Relaxed structures: MoRh6Sn

In MoRh6Sn, one Sn atom in 4 was replaced by Ge or Bi. All runs used one cell of 32 atoms, in which the atoms and the lattice relaxed.

Ge substituting for Sn in MoRh6Sn (P4/mmm), 1 in 4, relaxed in r2SCAN:
{"group": "I4/mmm", "cell": {"a": 7.711, "c": 15.509}, "sites": [["Ge", "2a", 0, 0, 0], ["Mo", "4d", 0, 0.5, 0.25], ["Mo", "4e", 0, 0, 0.2514], ["Rh", "8f", 0.25, 0.25, 0.25], ["Rh", "8h", 0.2416, 0.2416, 0], ["Rh", "16n", 0, 0.2471, 0.131], ["Rh", "16n", 0, 0.251, 0.3697], ["Sn", "2b", 0, 0, 0.5], ["Sn", "4c", 0, 0.5, 0]]}

Ge substituting for Sn in MoRh6Sn (P4/mmm), 1 in 4, relaxed in PBEsol:
{"group": "I4/mmm", "cell": {"a": 7.671, "c": 15.437}, "sites": [["Ge", "2a", 0, 0, 0], ["Mo", "4d", 0, 0.5, 0.25], ["Mo", "4e", 0, 0, 0.2513], ["Rh", "8f", 0.25, 0.25, 0.25], ["Rh", "8h", 0.2419, 0.2419, 0], ["Rh", "16n", 0, 0.2472, 0.131], ["Rh", "16n", 0, 0.251, 0.3697], ["Sn", "2b", 0, 0, 0.5], ["Sn", "4c", 0, 0.5, 0]]}

Bi substituting for Sn in MoRh6Sn (P4/mmm), 1 in 4, relaxed in r2SCAN:
{"group": "I4/mmm", "cell": {"a": 7.754, "c": 15.616}, "sites": [["Bi", "2a", 0, 0, 0], ["Mo", "4d", 0, 0.5, 0.25], ["Mo", "4e", 0, 0, 0.2503], ["Rh", "8f", 0.25, 0.25, 0.25], ["Rh", "8h", 0.2464, 0.2464, 0.5], ["Rh", "16n", 0, 0.2496, 0.3678], ["Rh", "16n", 0, 0.2523, 0.1327], ["Sn", "2b", 0, 0, 0.5], ["Sn", "4c", 0, 0.5, 0]]}

Bi substituting for Sn in MoRh6Sn (P4/mmm), 1 in 4, relaxed in PBEsol:
{"group": "I4/mmm", "cell": {"a": 7.713, "c": 15.541}, "sites": [["Bi", "2a", 0, 0, 0], ["Mo", "4d", 0, 0.5, 0.25], ["Mo", "4e", 0, 0, 0.2503], ["Rh", "8f", 0.25, 0.25, 0.25], ["Rh", "8h", 0.2466, 0.2466, 0.5], ["Rh", "16n", 0, 0.2497, 0.3679], ["Rh", "16n", 0, 0.2521, 0.1326], ["Sn", "2b", 0, 0, 0.5], ["Sn", "4c", 0, 0.5, 0]]}
